Crystal record: InAl2P2Sb (Imm2)

This crystal was built from InAl2P2As (Imm2; itself made from AlP by substitution) by replacing As by Sb.

Method
Structure relaxed by r2SCAN in the program VASP. Also run on that structure: the hybrid HSE06 (VASP).

Computing times, on virtual CPUs of a shared Intel Xeon server
Method | k-points | One run
r2SCAN (VASP) | 7×7×7 | not given
rSCAN (GPAW) | 7×7×7 | 4.9 min on 4 CPUs
MN15-L (VASP) | 7×7×7 | not given
CAM-B3LYP (VASP) | 4×4×4 | not given
HSE06 (VASP) | 4×4×4 | not given
One run is the wall time to compute the 6-atom cell from scratch, at fixed geometry with those k-points, plus any analysis of its bands, orbitals and charges, which differs between methods.

Spin-orbit coupling is left out of the properties listed below, though the crystal holds Sb. The formation energy's elemental references include orthorhombic P. For the thermal conductivity, force constants were fitted to randomly displaced supercells, with k-meshes of their own, for the phonons' Boltzmann equation with three-phonon, four-phonon and isotope scattering. The crystal is perfect, ordered and at its 0 K volume, and conduction and scattering by electrons are left out. With r2SCAN or PBEsol, half of about 90 measured crystals came within a fifth and nine in ten within a factor of 2, not counting the softest and most anharmonic, for which no value is given. Where no program gave Born charges under r2SCAN, PBEsol's were used, which in eleven tests changed a value by up to 4%. A random alloy can conduct several times less than an ordered one, and tens of times less if its masses differ widely. A learned potential lacks long-range dipole forces, and is typically 10 to 25% from DFT.

Properties
Method | Band gap (eV) | Formation energy (eV/atom) | Volume per atom (Å³) | Mean lattice thermal conductivity at 300 K (W/(m K))
r2SCAN | 0.55 | −0.450 | 24.67 | 24.4
HSE06 | 0.87 | n/a | n/a | n/a

In r2SCAN the gap is direct; the valence edge is mainly Sb p and In p. CAM-B3LYP typically makes a semiconductor's gap 2.5 eV too wide. The hybrid CAM-B3LYP in the program VASP disagrees on the band gap, giving 3.59 eV. The machine-learned potential PET-OMat-S+D3(BJ) disagrees on the mean lattice thermal conductivity at 300 K, giving 12.9 W/(m K).

Stability
At 0 K, r2SCAN finds no imaginary vibration at the zone centre.

Structure
{"space_group": "Imm2 (No. 44)", "abc_angstrom": [4.091, 12.443, 5.815], "angles": [90, 90, 90], "sites": [["Al", "4d", 0, 0.3178, 0.0162], ["P", "4d", 0, 0.1784, 0.738], ["Sb", "2b", 0.5, 0, 0.2795], ["In", "2a", 0, 0, 0.9621]]}